Relaxed structures: PtNi2Ge4

Films of PtNi2Ge4 were cut with (0001) or (10-11) faces. Each has the bulk's composition, and bare surfaces. Indices refer to the conventional cell of the ordered crystal (R-3m). The in-plane lattice was held at the bulk's, and all atoms relaxed.

The (0001) surface of PtNi2Ge4 (R-3m), 16.9 Å film, relaxed in r2SCAN (VASP):
14
Lattice="3.8156 0 0 -1.9078 3.3044 0 0 0 28.3176" pbc="T T F"
Ge 0 0 6.67
Ni 0 2.203 7.371
Ge 1.908 1.101 8.536
Pt 0 2.203 9.929
Ge 0 0 11.292
Ni 0 2.203 12.494
Ge 1.908 1.101 13.389
Ge 0 2.203 14.929
Ni 1.908 1.101 15.824
Ge 0 0 17.025
Pt 1.908 1.101 18.388
Ge 0 2.203 19.781
Ni 1.908 1.101 20.947
Ge 0 0 21.647

The (0001) surface of PtNi2Ge4 (R-3m), 16.9 Å film, relaxed in PBEsol (Quantum ESPRESSO):
14
Lattice="3.8047 0 0 -1.9024 3.295 0 0 0 28.3176" pbc="T T F"
Ge 0 0 6.698
Ni 0 2.197 7.397
Ge 1.902 1.098 8.576
Pt 0 2.197 9.945
Ge 0 0 11.3
Ni 0 2.197 12.497
Ge 1.902 1.098 13.382
Ge 0 2.197 14.935
Ni 1.902 1.098 15.821
Ge 0 0 17.017
Pt 1.902 1.098 18.373
Ge 0 2.197 19.741
Ni 1.902 1.098 20.921
Ge 0 0 21.62

The (10-11) surface of PtNi2Ge4 (R-3m), 9.8 Å film, relaxed in r2SCAN (VASP):
21
Lattice="3.8156 0 0 -1.9078 8.5422 0 0 0 22.0733" pbc="T T F"
Ge 0 1.741 6.839
Ge 1.908 5.391 6.979
Ni 1.908 3.034 7.523
Pt 1.908 0.505 7.942
Ni 0 6.483 8.086
Ge 0 4.118 8.368
Ge 1.908 7.709 8.973
Ge 1.908 2.128 9.839
Ge 0 5.81 10.361
Ni 0 3.423 10.75
Pt 0 0.856 11.037
Ni 1.908 6.831 11.323
Ge 1.908 4.444 11.712
Ge 0 8.126 12.235
Ge 0 2.546 13.1
Ge 1.908 6.136 13.705
Ni 1.908 3.771 13.987
Pt 1.908 1.207 14.132
Ni 0 7.22 14.55
Ge 0 4.863 15.094
Ge 1.908 8.513 15.234

The (10-11) surface of PtNi2Ge4 (R-3m), 9.8 Å film, relaxed in PBEsol (Quantum ESPRESSO):
21
Lattice="3.8047 0 0 -1.9024 8.5075 0 0 0 22.0733" pbc="T T F"
Ge 0 1.716 6.859
Ge 1.902 5.377 6.993
Ni 1.902 3.014 7.508
Pt 1.902 0.489 7.945
Ni 0 6.452 8.08
Ge 0 4.084 8.388
Ge 1.902 7.676 8.991
Ge 1.902 2.117 9.836
Ge 0 5.797 10.359
Ni 0 3.406 10.747
Pt 0 0.852 11.037
Ni 1.902 6.806 11.326
Ge 1.902 4.416 11.714
Ge 0 8.096 12.238
Ge 0 2.536 13.082
Ge 1.902 6.129 13.685
Ni 1.902 3.76 13.993
Pt 1.902 1.216 14.128
Ni 0 7.198 14.565
Ge 0 4.836 15.08
Ge 1.902 8.497 15.214
